Relaxed structures: TiV3O8

Films of TiV3O8 were cut with (001) or (010) faces. Each has the bulk's composition, and bare surfaces. Indices refer to the conventional cell of the ordered crystal (Immm). On the tetragonal axes of the simpler crystal in which Ti and V aren't told apart, (001) is of the type {110} and (010) is of the type {110}. The in-plane lattice was held at the bulk's, and all atoms relaxed.

TiV3O8 (Immm), spin-polarized, relaxed in PBE:
{"group": "Immm", "cell": {"a": 5.747, "b": 6.486, "c": 6.523}, "sites": [["O", "4i", 0, 0, 0.1994], ["O", "4j", 0, 0.5, 0.3061], ["O", "8n", 0.2454, 0.1995, 0.5], ["Ti", "2d", 0, 0.5, 0], ["V", "2c", 0, 0, 0.5], ["V", "4e", 0.247, 0, 0]]}

The (001) surface of TiV3O8 (Immm), 9.8 Å film, spin-polarized, relaxed in PBE:
36
Lattice="5.7476 0 0 0 6.4855 0 0 0 22.1235" pbc="T T F"
O 0 3.243 6.586
O 2.874 3.243 6.613
O 1.414 1.237 7.602
O 4.334 1.237 7.602
O 1.414 5.248 7.602
O 4.334 5.248 7.602
V 1.426 3.243 7.664
V 4.322 3.243 7.664
V 0 0 7.941
Ti 2.874 0 7.948
O 0 3.243 9.054
O 2.874 3.243 9.088
O 0 0 9.705
O 2.874 0 9.763
V 1.417 0 11.062
V 4.331 0 11.062
O 1.46 1.931 11.062
O 4.288 1.931 11.062
Ti 0 3.243 11.062
V 2.874 3.243 11.062
O 1.46 4.554 11.062
O 4.288 4.554 11.062
O 0 0 12.419
O 2.874 0 12.361
O 2.874 3.243 13.036
O 0 3.243 13.07
V 0 0 14.182
Ti 2.874 0 14.176
O 1.414 1.237 14.522
O 4.334 1.237 14.522
V 1.426 3.243 14.46
V 4.322 3.243 14.46
O 1.414 5.248 14.522
O 4.334 5.248 14.522
O 0 3.243 15.537
O 2.874 3.243 15.511

The (010) surface of TiV3O8 (Immm), 9.7 Å film, spin-polarized, relaxed in PBE:
36
Lattice="6.5223 0 0 0 5.7476 0 0 0 22.0737" pbc="T T F"
O 0 1.505 6.49
O 0 4.242 6.49
O 2.037 0 7.541
O 4.485 0 7.541
V 0 2.874 7.474
O 2.031 2.874 7.578
O 4.492 2.874 7.578
Ti 0 0 7.809
V 3.261 1.433 7.92
V 3.261 4.315 7.92
O 0 1.429 9.044
O 0 4.318 9.044
O 3.261 1.427 9.685
O 3.261 4.32 9.685
O 1.315 0 11.037
V 3.261 0 11.037
O 5.207 0 11.037
V 0 1.408 11.037
O 1.302 2.874 11.037
Ti 3.261 2.874 11.037
O 5.22 2.874 11.037
V 0 4.34 11.037
O 3.261 1.427 12.389
O 3.261 4.32 12.389
O 0 1.429 13.03
O 0 4.318 13.03
V 3.261 1.433 14.153
V 3.261 4.315 14.153
Ti 0 0 14.265
O 2.037 0 14.533
O 4.485 0 14.533
O 2.031 2.874 14.496
O 4.492 2.874 14.496
V 0 2.874 14.6
O 0 1.505 15.584
O 0 4.242 15.584
